Relaxed structures: GaAl6As7

One point defect at a time was put into GaAl6As7: As vacancy (site 1 of 4); As vacancy (site 4 of 4); Li interstitial. The perfect cell has 28 atoms. Its lattice was held, and the atoms relaxed.

A neutral As vacancy (site 1 of 4) in GaAl6As7 (I-4m2), 28-atom cell, relaxed in r2SCAN:
27
Lattice="4.0169 4.0169 0 4.0169 -4.0169 0 -2.0084 -2.0084 -19.8416" pbc="T T T"
As 2.055 -4.301 -18.585
As 1.957 -0.284 -18.585
Al 4.014 -0.225 -17.181
Al -0.003 -0.152 -17.103
As -0.002 -2.192 -15.708
As 4.014 -2.159 -15.66
Al 1.992 -2.112 -14.241
Al 2.02 1.905 -14.243
As 2.01 -4.101 -12.786
As 2.002 -0.081 -12.786
Al -0.003 -0.013 -11.342
Al 4.015 -0.019 -11.347
As 0.004 -2.004 -9.89
As 4.008 -2.002 -9.886
Al 6.024 -1.935 -8.461
Al 2.005 -1.937 -8.432
As 2.006 0.112 -6.988
As 6.023 0.074 -6.993
Al 4.012 -3.861 -5.544
Al 4.017 0.155 -5.544
As 3.843 -1.837 -4.064
As 4.186 2.18 -4.065
Al 6.023 -1.386 -3.19
Al 2.006 -1.497 -2.14
As 6.023 0.138 -1.377
Ga 3.851 -0.313 -0.239
Ga 4.178 3.704 -0.239

A neutral As vacancy (site 1 of 4) in GaAl6As7 (I-4m2), 28-atom cell, relaxed in PBEsol:
27
Lattice="4.0153 4.0153 0 4.0153 -4.0153 0 -2.0076 -2.0076 -19.8164" pbc="T T T"
As 2.057 -4.302 -18.584
As 1.954 -0.286 -18.584
Al 4.013 -0.226 -17.179
Al -0.002 -0.144 -17.091
As -0.001 -2.193 -15.706
As 4.012 -2.153 -15.647
Al 1.987 -2.111 -14.228
Al 2.023 1.904 -14.232
As 2.01 -4.102 -12.773
As 2.001 -0.082 -12.772
Al -0.003 -0.013 -11.324
Al 4.013 -0.022 -11.331
As 4.003 -2.005 -9.866
As 4.022 2.007 -9.873
Al 2.003 -1.939 -8.405
Al 6.022 -1.938 -8.443
As 2.005 0.112 -6.963
As 6.021 0.064 -6.97
Al 4.008 -3.87 -5.516
Al 4.017 0.144 -5.516
As 3.815 -1.848 -4.034
As 4.21 2.167 -4.035
Al 6.021 -1.367 -3.209
Al 2.005 -1.461 -2.114
As 6.02 0.161 -1.381
Ga 3.842 -0.312 -0.258
Ga 4.184 3.703 -0.259

A neutral As vacancy (site 4 of 4) in GaAl6As7 (I-4m2), 28-atom cell, relaxed in r2SCAN:
27
Lattice="4.0169 4.0169 0 4.0169 -4.0169 0 -2.0084 -2.0084 -19.8416" pbc="T T T"
Ga 1.993 -2.027 -19.833
Ga 6.01 -2.022 -19.825
As 1.988 -4.009 -18.375
As 1.999 0.004 -18.378
Al 4.003 -3.943 -16.953
Al 4.001 0.071 -16.927
As -0.016 -1.898 -15.486
As 4.002 -1.933 -15.489
Al 1.994 -1.849 -14.042
Al 6.009 -1.849 -14.041
As 1.82 -3.841 -12.56
As 2.167 0.175 -12.561
Al 4.002 -3.395 -11.692
Al 4.002 0.55 -10.613
As 4.002 -1.858 -9.88
Al 1.877 -2.308 -8.7
Al 2.11 1.709 -8.701
As 1.941 -0.272 -7.22
As 6.063 -0.272 -7.22
Al 4.002 -0.215 -5.813
Al -0.015 -0.155 -5.729
As 4.001 -2.153 -4.299
As 4.002 1.826 -4.337
Al 1.982 -2.106 -2.875
Al 2.005 1.911 -2.877
As 1.989 -0.075 -1.43
As 6.015 -0.078 -1.43

A neutral As vacancy (site 4 of 4) in GaAl6As7 (I-4m2), 28-atom cell, relaxed in PBEsol:
27
Lattice="4.0153 4.0153 0 4.0153 -4.0153 0 -2.0076 -2.0076 -19.8164" pbc="T T T"
Ga 1.993 -2.03 -19.806
Ga 1.992 1.993 -19.797
As 2 -0.002 -18.353
As 1.985 -4.013 -18.348
Al 4.002 -3.949 -16.926
Al 3.998 0.065 -16.892
As -0.016 -1.903 -15.451
As 4.001 -1.945 -15.457
Al 1.996 -1.864 -14.006
Al 6.004 -1.863 -14.005
As 1.797 -3.855 -12.521
As 2.188 0.159 -12.522
Al 4 -3.386 -11.686
Al 3.999 0.57 -10.596
As 4 -1.836 -9.869
Al 1.858 -2.299 -8.71
Al 2.128 1.716 -8.711
As 1.938 -0.267 -7.23
As 6.063 -0.268 -7.23
Al 4 -0.212 -5.825
Al -0.015 -0.142 -5.729
As 3.999 -2.143 -4.297
As 4.001 1.828 -4.347
Al 1.977 -2.101 -2.875
Al 2.008 1.914 -2.878
As 1.987 -0.073 -1.426
As 6.014 -0.076 -1.427

A neutral Li interstitial in GaAl6As7 (I-4m2), 28-atom cell, relaxed in r2SCAN:
{"group": "C222", "cell": {"a": 5.681, "b": 39.683, "c": 5.681}, "sites": [["Al", "4g", 0, 0.0736, 0], ["Al", "4g", 0, 0.2147, 0], ["Al", "4g", 0, 0.3561, 0], ["Al", "4h", 0, 0.1439, 0.5], ["Al", "4h", 0, 0.2854, 0.5], ["Al", "4h", 0, 0.4267, 0.5], ["As", "4k", 0.25, 0.25, 0.7498], ["As", "8l", 0.2478, 0.4631, 0.2522], ["As", "8l", 0.2495, 0.3919, 0.7495], ["As", "8l", 0.2498, 0.1791, 0.2498], ["Ga", "2b", 0, 0.5, 0], ["Ga", "2d", 0, 0, 0.5], ["Li", "2a", 0, 0, 0]]}

A neutral Li interstitial in GaAl6As7 (I-4m2), 28-atom cell, relaxed in PBEsol:
{"group": "C222", "cell": {"a": 5.678, "b": 39.633, "c": 5.678}, "sites": [["Al", "4g", 0, 0.1439, 0], ["Al", "4g", 0, 0.2854, 0], ["Al", "4g", 0, 0.4265, 0], ["Al", "4h", 0, 0.0734, 0.5], ["Al", "4h", 0, 0.2147, 0.5], ["Al", "4h", 0, 0.3561, 0.5], ["As", "4k", 0.25, 0.25, 0.2499], ["As", "8l", 0.2472, 0.4631, 0.7528], ["As", "8l", 0.2499, 0.1791, 0.7498], ["As", "8l", 0.2499, 0.3919, 0.2499], ["Ga", "2a", 0, 0, 0], ["Ga", "2c", 0, 0.5, 0.5], ["Li", "2d", 0, 0, 0.5]]}
